Relaxed structures: Sc3GaO

The outermost plane of Sc on both faces of a (110) film of Sc3GaO was replaced by Y, In or Bi. The film has 40 atoms in its cell. They relaxed, at the in-plane lattice that an earlier step gave it.

A (110) film of Sc3GaO, about 13 Å thick (on the ordered crystal's own axes), relaxed in PBEsol:
40
Lattice="8.697 0 0 0 5.8583 0 0 0 24.9143" pbc="T T F"
Sc 4.718 5.021 6.641
Sc 8.328 5.021 6.641
Ga 2.174 3.865 7.084
Sc 6.523 1.42 7.547
O 4.394 0.872 7.745
O 8.652 0.872 7.745
Sc 2.174 0.678 7.784
Ga 6.523 4.041 8.404
Sc 0.33 2.764 8.882
Sc 4.018 2.764 8.882
Sc 4.76 0.009 9.717
Sc 8.286 0.009 9.717
Ga 2.174 4.619 9.976
Sc 6.523 2.367 10.718
O 4.358 1.874 10.877
O 8.688 1.874 10.877
Sc 2.174 1.385 10.966
Ga 6.523 4.982 11.731
Sc 0.395 3.712 12.037
Sc 3.954 3.712 12.037
Sc 4.743 0.982 12.877
Sc 8.302 0.982 12.877
Ga 2.174 5.57 13.183
Sc 6.523 3.309 13.948
O 0.009 2.82 14.037
O 4.339 2.82 14.037
Sc 2.174 2.327 14.196
Ga 6.523 0.075 14.939
Sc 0.411 4.685 15.197
Sc 3.937 4.685 15.197
Sc 4.679 1.93 16.032
Sc 8.367 1.93 16.032
Ga 2.174 0.653 16.51
Sc 6.523 4.016 17.13
O 0.045 3.822 17.169
O 4.303 3.822 17.169
Sc 2.174 3.273 17.368
Ga 6.523 0.828 17.83
Sc 0.369 5.531 18.274
Sc 3.98 5.531 18.274

A (110) film of Sc3GaO, about 13 Å thick (on the ordered crystal's own axes), relaxed in r2SCAN:
40
Lattice="8.697 0 0 0 5.8583 0 0 0 24.9143" pbc="T T F"
Sc 4.738 5.01 6.526
Sc 8.307 5.01 6.526
Ga 2.174 3.841 6.978
Sc 6.523 1.418 7.452
Sc 2.174 0.655 7.702
O 4.395 0.85 7.676
O 8.651 0.85 7.676
Ga 6.523 4.015 8.309
Sc 0.351 2.75 8.831
Sc 3.997 2.75 8.831
Sc 4.781 5.851 9.658
Sc 8.264 5.851 9.658
Ga 2.174 4.608 9.927
Sc 6.523 2.375 10.687
O 4.358 1.865 10.85
O 8.688 1.865 10.85
Sc 2.174 1.354 10.949
Ga 6.523 4.983 11.715
Sc 0.414 3.711 12.028
Sc 3.934 3.711 12.028
Sc 4.763 0.983 12.887
Sc 8.283 0.983 12.887
Ga 2.174 5.569 13.2
Sc 6.523 3.34 13.966
O 0.009 2.829 14.065
O 4.339 2.829 14.065
Sc 2.174 2.319 14.228
Ga 6.523 0.086 14.988
Sc 0.433 4.701 15.256
Sc 3.916 4.701 15.256
Sc 4.7 1.943 16.083
Sc 8.346 1.943 16.083
Ga 2.174 0.679 16.605
O 0.047 3.844 17.238
O 4.302 3.844 17.238
Sc 6.523 4.039 17.212
Sc 2.174 3.276 17.463
Ga 6.523 0.853 17.936
Sc 0.39 5.542 18.388
Sc 3.959 5.542 18.388

A (110) film of Sc3GaO, about 13 Å thick (on the ordered crystal's own axes), with Y for the outermost Sc, relaxed in PBEsol:
40
Lattice="8.697 0 0 0 5.8583 0 0 0 24.6337" pbc="T T F"
Y 4.708 5.023 6.259
Y 8.337 5.023 6.259
Ga 2.174 3.869 7.015
Sc 6.523 1.464 7.421
O 4.389 0.915 7.605
O 8.656 0.915 7.605
Sc 2.174 0.713 7.66
Ga 6.523 4.053 8.256
Sc 0.32 2.768 8.769
Sc 4.029 2.768 8.769
Sc 4.757 0.007 9.549
Sc 8.289 0.007 9.549
Ga 2.174 4.627 9.849
Sc 6.523 2.364 10.572
O 4.358 1.873 10.742
O 8.687 1.873 10.742
Sc 2.174 1.385 10.828
Ga 6.523 4.981 11.575
Sc 0.393 3.717 11.904
Sc 3.956 3.717 11.904
Sc 4.741 0.977 12.73
Sc 8.304 0.977 12.73
Ga 2.174 5.571 13.059
Sc 6.523 3.309 13.806
O 0.01 2.821 13.892
O 4.339 2.821 13.892
Sc 2.174 2.33 14.062
Ga 6.523 0.067 14.785
Sc 0.408 4.686 15.084
Sc 3.94 4.686 15.084
Sc 4.668 1.926 15.865
Sc 8.377 1.926 15.865
Ga 2.174 0.641 16.378
O 0.041 3.779 17.028
O 4.308 3.779 17.028
Sc 6.523 3.981 16.974
Sc 2.174 3.229 17.213
Ga 6.523 0.825 17.619
Y 0.36 5.53 18.375
Y 3.989 5.53 18.375

A (110) film of Sc3GaO, about 13 Å thick (on the ordered crystal's own axes), with Y for the outermost Sc, relaxed in r2SCAN:
40
Lattice="8.697 0 0 0 5.8583 0 0 0 24.6337" pbc="T T F"
Y 4.701 5.013 6.131
Y 8.345 5.013 6.131
Ga 2.174 3.84 6.923
Sc 6.523 1.452 7.331
O 4.386 0.897 7.541
O 8.66 0.897 7.541
Sc 2.174 0.69 7.59
Ga 6.523 4.035 8.135
Sc 0.336 2.756 8.72
Sc 4.013 2.756 8.72
Sc 4.782 5.845 9.49
Sc 8.264 5.845 9.49
Ga 2.174 4.616 9.806
Sc 6.523 2.379 10.535
O 4.359 1.865 10.714
O 8.687 1.865 10.714
Sc 2.174 1.36 10.812
Ga 6.523 4.979 11.565
Sc 0.413 3.715 11.897
Sc 3.935 3.715 11.897
Sc 4.762 0.979 12.736
Sc 8.284 0.979 12.736
Ga 2.174 5.573 13.069
Sc 6.523 3.334 13.822
O 0.01 2.829 13.92
O 4.338 2.829 13.92
Sc 2.174 2.315 14.098
Ga 6.523 0.078 14.828
Sc 0.433 4.707 15.143
Sc 3.915 4.707 15.143
Sc 4.684 1.938 15.913
Sc 8.361 1.938 15.913
Ga 2.174 0.658 16.498
Sc 6.523 4.003 17.044
O 0.037 3.797 17.093
O 4.311 3.797 17.093
Sc 2.174 3.242 17.303
Ga 6.523 0.854 17.71
Y 0.353 5.539 18.502
Y 3.996 5.539 18.502

A (110) film of Sc3GaO, about 13 Å thick (on the ordered crystal's own axes), with In for the outermost Sc, relaxed in PBEsol:
40
Lattice="8.697 0 0 0 5.8583 0 0 0 24.6337" pbc="T T F"
In 4.741 4.739 6.206
In 8.305 4.739 6.206
Ga 2.174 3.858 7.014
Sc 6.523 1.212 7.327
Sc 2.174 0.709 7.528
O 4.351 1.041 7.771
O 8.695 1.041 7.771
Ga 6.523 4.035 8.325
Sc 0.318 2.808 8.762
Sc 4.03 2.808 8.762
Sc 4.72 0.018 9.541
Sc 8.325 0.018 9.541
Ga 2.174 4.65 9.866
Sc 6.523 2.363 10.642
O 4.352 1.868 10.715
O 8.693 1.868 10.715
Sc 2.174 1.427 10.903
Ga 6.523 4.991 11.567
Sc 0.39 3.716 11.905
Sc 3.959 3.716 11.905
Sc 4.738 0.978 12.729
Sc 8.307 0.978 12.729
Ga 2.174 5.561 13.066
Sc 6.523 3.267 13.73
O 0.004 2.825 13.919
O 4.345 2.825 13.919
Sc 2.174 2.331 13.991
Ga 6.523 0.044 14.768
Sc 0.372 4.676 15.093
Sc 3.977 4.676 15.093
Sc 4.667 1.886 15.871
Sc 8.379 1.886 15.871
Ga 2.174 0.659 16.309
O 0.002 3.653 16.863
O 4.346 3.653 16.863
Sc 6.523 3.985 17.105
Sc 2.174 3.481 17.307
Ga 6.523 0.836 17.619
In 0.392 5.813 18.427
In 3.956 5.813 18.427

A (110) film of Sc3GaO, about 13 Å thick (on the ordered crystal's own axes), with In for the outermost Sc, relaxed in r2SCAN:
40
Lattice="8.697 0 0 0 5.8583 0 0 0 24.6337" pbc="T T F"
In 4.697 4.743 6.073
In 8.348 4.743 6.073
Ga 2.174 3.826 6.924
Sc 6.523 1.177 7.238
Sc 2.174 0.683 7.455
O 4.352 1.017 7.729
O 8.694 1.017 7.729
Ga 6.523 4.008 8.171
Sc 0.327 2.795 8.7
Sc 4.022 2.795 8.7
Sc 4.756 5.855 9.495
Sc 8.29 5.855 9.495
Ga 2.174 4.641 9.825
Sc 6.523 2.388 10.608
O 4.355 1.86 10.677
O 8.691 1.86 10.677
Sc 2.174 1.413 10.881
Ga 6.523 4.993 11.578
Sc 0.405 3.709 11.899
Sc 3.943 3.709 11.899
Sc 4.754 0.985 12.735
Sc 8.292 0.985 12.735
Ga 2.174 5.559 13.056
Sc 6.523 3.281 13.752
Sc 2.174 2.306 14.026
O 0.006 2.834 13.957
O 4.342 2.834 13.957
Ga 6.523 0.053 14.808
Sc 0.407 4.697 15.139
Sc 3.941 4.697 15.139
Sc 4.675 1.899 15.933
Sc 8.37 1.899 15.933
Ga 2.174 0.686 16.463
O 0.003 3.677 16.905
O 4.345 3.677 16.905
Sc 6.523 4.01 17.179
Sc 2.174 3.517 17.396
Ga 6.523 0.868 17.71
In 0.349 5.809 18.56
In 4 5.809 18.56

A (110) film of Sc3GaO, about 13 Å thick (on the ordered crystal's own axes), with Bi for the outermost Sc, relaxed in PBEsol:
40
Lattice="8.697 0 0 0 5.8583 0 0 0 24.6337" pbc="T T F"
Bi 4.803 4.201 6.056
Bi 8.242 4.201 6.056
Ga 2.174 3.633 6.9
Sc 6.523 1.131 7.216
Sc 2.174 0.546 7.535
O 0.052 1.005 7.855
O 4.297 1.005 7.855
Ga 6.523 4.077 8.381
Sc 0.355 2.79 8.723
Sc 3.994 2.79 8.723
Sc 4.733 0.022 9.549
Sc 8.312 0.022 9.549
Ga 2.174 4.639 9.889
Sc 6.523 2.404 10.642
O 4.355 1.862 10.702
O 8.69 1.862 10.702
Sc 2.174 1.421 10.916
Ga 6.523 5.02 11.616
Sc 0.392 3.705 11.896
Sc 3.957 3.705 11.896
Sc 4.74 0.989 12.737
Sc 8.305 0.989 12.737
Ga 2.174 5.532 13.017
Sc 6.523 3.273 13.718
O 0.007 2.832 13.932
O 4.342 2.832 13.932
Sc 2.174 2.29 13.991
Ga 6.523 0.055 14.745
Sc 0.385 4.672 15.085
Sc 3.964 4.672 15.085
Sc 4.703 1.903 15.911
Sc 8.342 1.903 15.911
Ga 2.174 0.617 16.253
O 4.4 3.689 16.779
O 8.645 3.689 16.779
Sc 6.523 4.148 17.099
Sc 2.174 3.562 17.417
Ga 6.523 1.061 17.734
Bi 0.455 0.492 18.577
Bi 3.894 0.492 18.577

A (110) film of Sc3GaO, about 13 Å thick (on the ordered crystal's own axes), with Bi for the outermost Sc, relaxed in r2SCAN:
40
Lattice="8.697 0 0 0 5.8583 0 0 0 24.6337" pbc="T T F"
Bi 4.765 4.121 5.897
Bi 8.281 4.121 5.897
Ga 2.174 3.575 6.779
Sc 6.523 1.089 7.136
Sc 2.174 0.5 7.464
O 0.036 0.965 7.813
O 4.313 0.965 7.813
Ga 6.523 4.041 8.231
Sc 0.374 2.767 8.649
Sc 3.975 2.767 8.649
Sc 4.777 0.004 9.517
Sc 8.268 0.004 9.517
Ga 2.174 4.625 9.852
Sc 6.523 2.442 10.603
O 4.358 1.85 10.667
O 8.687 1.85 10.667
Sc 2.174 1.401 10.888
Ga 6.523 5.022 11.633
Sc 0.408 3.695 11.885
Sc 3.941 3.695 11.885
Sc 4.756 0.999 12.749
Sc 8.289 0.999 12.749
Ga 2.174 5.53 13.001
Sc 6.523 3.293 13.745
Sc 2.174 2.252 14.031
O 0.01 2.844 13.967
O 4.339 2.844 13.967
Ga 6.523 0.069 14.782
Sc 0.429 4.69 15.116
Sc 3.92 4.69 15.116
Sc 4.722 1.927 15.984
Sc 8.323 1.927 15.984
Ga 2.174 0.652 16.402
O 4.384 3.729 16.82
O 8.661 3.729 16.82
Sc 6.523 4.194 17.17
Sc 2.174 3.605 17.497
Ga 6.523 1.119 17.854
Bi 0.416 0.572 18.736
Bi 3.932 0.572 18.736
